Relaxed structures: CaMgS2

In CaMgS2, every S atom was replaced by Se or Te. Each began in the structure of CaMgS2, and the atoms and the lattice relaxed within its symmetry.

CaMgS2 (R-3m), relaxed in LDA (GPAW):
{"group": "R-3m", "cell": {"a": 3.788, "c": 18.514}, "sites": [["Ca", "3a", 0, 0, 0], ["Mg", "3b", 0, 0, 0.5], ["S", "6c", 0, 0, 0.2432]]}

CaMgTe2 (R-3m), relaxed in LDA (GPAW):
{"group": "R-3m", "cell": {"a": 4.259, "c": 20.944}, "sites": [["Ca", "3a", 0, 0, 0], ["Mg", "3b", 0, 0, 0.5], ["Te", "6c", 0, 0, 0.2437]]}

CaMgSe2 (R-3m), held on the lattice of CaMgS2, relaxed in r2SCAN (VASP):
{"group": "R-3m", "cell": {"a": 3.854, "c": 18.884}, "sites": [["Ca", "3a", 0, 0, 0], ["Mg", "3b", 0, 0, 0.5], ["Se", "6c", 0, 0, 0.2428]]}

CaMgSe2 (R-3m), held on the lattice of CaMgS2, relaxed in PBEsol (VASP):
{"group": "R-3m", "cell": {"a": 3.828, "c": 18.712}, "sites": [["Ca", "3a", 0, 0, 0], ["Mg", "3b", 0, 0, 0.5], ["Se", "6c", 0, 0, 0.2432]]}

CaMgSe2 (R-3m), held on the lattice of CaMgS2, relaxed in LDA (GPAW):
{"group": "R-3m", "cell": {"a": 3.788, "c": 18.515}, "sites": [["Ca", "3a", 0, 0, 0], ["Mg", "3b", 0, 0, 0.5], ["Se", "6c", 0, 0, 0.2432]]}
